Relaxed structures: HfTiO4

Biaxial strain was applied to HfTiO4 in the (001) plane. Positive strain is tensile. Indices refer to the conventional cell of the ordered crystal (Pnc2). The atoms and the rest of the lattice relaxed, so that the only stress is the imposed one.

HfTiO4 (Pnc2), relaxed in PBE (GPAW):
{"group": "Pnc2", "cell": {"a": 5.076, "b": 4.789, "c": 5.733}, "sites": [["Hf", "2b", 0.5, 0, 0.1755], ["O", "4c", 0.1622, 0.7425, 0.6176], ["O", "4c", 0.3185, 0.2121, 0.8875], ["Ti", "2a", 0, 0, 0.8143]]}

HfTiO4 (Pnc2), -2.4% biaxial strain in the (001) plane, relaxed in PBE (GPAW):
{"group": "Pnc2", "cell": {"a": 4.955, "b": 4.674, "c": 5.893}, "sites": [["Hf", "2b", 0.5, 0, 0.1736], ["O", "4c", 0.1589, 0.7454, 0.6161], ["O", "4c", 0.3205, 0.2168, 0.8895], ["Ti", "2a", 0, 0, 0.8152]]}

HfTiO4 (Pnc2), -1.2% biaxial strain in the (001) plane, relaxed in PBE (GPAW):
{"group": "Pnc2", "cell": {"a": 5.016, "b": 4.731, "c": 5.81}, "sites": [["Hf", "2b", 0.5, 0, 0.1747], ["O", "4c", 0.1607, 0.7439, 0.6167], ["O", "4c", 0.3194, 0.2143, 0.8886], ["Ti", "2a", 0, 0, 0.8147]]}

HfTiO4 (Pnc2), +1.2% biaxial strain in the (001) plane, relaxed in PBE (GPAW):
{"group": "Pnc2", "cell": {"a": 5.137, "b": 4.846, "c": 5.662}, "sites": [["Hf", "2b", 0.5, 0, 0.1757], ["O", "4c", 0.1633, 0.741, 0.6188], ["O", "4c", 0.318, 0.2099, 0.8862], ["Ti", "2a", 0, 0, 0.8141]]}

HfTiO4 (Pnc2), +2.4% biaxial strain in the (001) plane, relaxed in PBE (GPAW):
{"group": "Pnc2", "cell": {"a": 5.198, "b": 4.904, "c": 5.597}, "sites": [["Hf", "2b", 0.5, 0, 0.1754], ["O", "4c", 0.1641, 0.7394, 0.6204], ["O", "4c", 0.3177, 0.2077, 0.8848], ["Ti", "2a", 0, 0, 0.8142]]}

HfTiO4 (Pnc2), +2.4% biaxial strain in the (001) plane, other dimensions held, relaxed in PBE (GPAW):
{"group": "Pnc2", "cell": {"a": 5.198, "b": 4.904, "c": 5.733}, "sites": [["Hf", "2b", 0.5, 0, 0.1706], ["O", "4c", 0.1629, 0.7397, 0.6247], ["O", "4c", 0.3193, 0.2087, 0.8835], ["Ti", "2a", 0, 0, 0.813]]}
